Relaxed structures: MnCo2Sn

In MnCo2Sn, one Co atom in 16 was replaced by Ge or As. All runs used one cell of 32 atoms, in which the atoms and the lattice relaxed.

Ge substituting for Co in MnCo2Sn (Fm-3m), 1 in 16, spin-polarized, relaxed in r2SCAN:
{"group": "F-43m", "cell": {"a": 12.043}, "sites": [["Co", "4b", 0, 0, 0.5], ["Co", "4c", 0.25, 0.25, 0.25], ["Co", "4d", 0.25, 0.25, 0.75], ["Co", "24f", 0, 0, 0.2464], ["Co", "24g", 0.001, 0.25, 0.25], ["Ge", "4a", 0, 0, 0], ["Mn", "16e", 0.1233, 0.1233, 0.6233], ["Mn", "16e", 0.1295, 0.1295, 0.1295], ["Sn", "16e", 0.1241, 0.1241, 0.3759], ["Sn", "16e", 0.1323, 0.1323, 0.8677]]}

Ge substituting for Co in MnCo2Sn (Fm-3m), 1 in 16, spin-polarized, relaxed in PBEsol:
{"group": "F-43m", "cell": {"a": 11.888}, "sites": [["Co", "4b", 0, 0, 0.5], ["Co", "4c", 0.25, 0.25, 0.25], ["Co", "4d", 0.25, 0.25, 0.75], ["Co", "24f", 0, 0, 0.2477], ["Co", "24g", 0.0013, 0.25, 0.25], ["Ge", "4a", 0, 0, 0], ["Mn", "16e", 0.1233, 0.1233, 0.6233], ["Mn", "16e", 0.1258, 0.1258, 0.1258], ["Sn", "16e", 0.1247, 0.1247, 0.3753], ["Sn", "16e", 0.131, 0.131, 0.869]]}

Ge substituting for Co in MnCo2Sn (Fm-3m), 1 in 16, spin-polarized, relaxed in r2SCAN+rVV10:
{"group": "F-43m", "cell": {"a": 11.999}, "sites": [["Co", "4b", 0, 0, 0.5], ["Co", "4c", 0.25, 0.25, 0.25], ["Co", "4d", 0.25, 0.25, 0.75], ["Co", "24f", 0, 0, 0.2464], ["Co", "24g", 0.001, 0.25, 0.25], ["Ge", "4a", 0, 0, 0], ["Mn", "16e", 0.1233, 0.1233, 0.6233], ["Mn", "16e", 0.1294, 0.1294, 0.1294], ["Sn", "16e", 0.1242, 0.1242, 0.3758], ["Sn", "16e", 0.1322, 0.1322, 0.8678]]}

As substituting for Co in MnCo2Sn (Fm-3m), 1 in 16, spin-polarized, relaxed in r2SCAN:
{"group": "F-43m", "cell": {"a": 12.075}, "sites": [["As", "4a", 0, 0, 0], ["Co", "4b", 0, 0, 0.5], ["Co", "4c", 0.25, 0.25, 0.25], ["Co", "4d", 0.25, 0.25, 0.75], ["Co", "24f", 0, 0, 0.2468], ["Co", "24g", 0.001, 0.25, 0.25], ["Mn", "16e", 0.123, 0.123, 0.623], ["Mn", "16e", 0.1301, 0.1301, 0.1301], ["Sn", "16e", 0.1241, 0.1241, 0.3759], ["Sn", "16e", 0.1333, 0.1333, 0.8667]]}

As substituting for Co in MnCo2Sn (Fm-3m), 1 in 16, spin-polarized, relaxed in PBEsol:
{"group": "F-43m", "cell": {"a": 11.9}, "sites": [["As", "4a", 0, 0, 0], ["Co", "4b", 0, 0, 0.5], ["Co", "4c", 0.25, 0.25, 0.25], ["Co", "4d", 0.25, 0.25, 0.75], ["Co", "24f", 0, 0, 0.2496], ["Co", "24g", 0.0013, 0.25, 0.25], ["Mn", "16e", 0.1232, 0.1232, 0.6232], ["Mn", "16e", 0.1255, 0.1255, 0.1255], ["Sn", "16e", 0.1248, 0.1248, 0.3752], ["Sn", "16e", 0.1314, 0.1314, 0.8686]]}

As substituting for Co in MnCo2Sn (Fm-3m), 1 in 16, spin-polarized, relaxed in r2SCAN+rVV10:
{"group": "F-43m", "cell": {"a": 12.03}, "sites": [["As", "4a", 0, 0, 0], ["Co", "4b", 0, 0, 0.5], ["Co", "4c", 0.25, 0.25, 0.25], ["Co", "4d", 0.25, 0.25, 0.75], ["Co", "24f", 0, 0, 0.2467], ["Co", "24g", 0.001, 0.25, 0.25], ["Mn", "16e", 0.123, 0.123, 0.623], ["Mn", "16e", 0.1299, 0.1299, 0.1299], ["Sn", "16e", 0.1241, 0.1241, 0.3759], ["Sn", "16e", 0.1332, 0.1332, 0.8668]]}
